Relaxed structures: BN

Biaxial strain was applied to BN in the (010) plane. Positive strain is tensile. The atoms and the rest of the lattice relaxed, so that the only stress is the imposed one.

BN (Fmm2), -3.6% biaxial strain in the (010) plane, relaxed in rev-vdW-DF2 (VASP):
{"group": "Fmm2", "cell": {"a": 2.422, "b": 6.531, "c": 4.188}, "sites": [["B", "4a", 0, 0, 0.0001], ["N", "4a", 0, 0, 0.6666]]}

BN (Fmm2), -3.6% biaxial strain in the (010) plane, other dimensions held, relaxed in rev-vdW-DF2 (VASP):
{"group": "Fmm2", "cell": {"a": 2.422, "b": 6.558, "c": 4.188}, "sites": [["B", "4a", 0, 0, 0.0001], ["N", "4a", 0, 0, 0.6666]]}
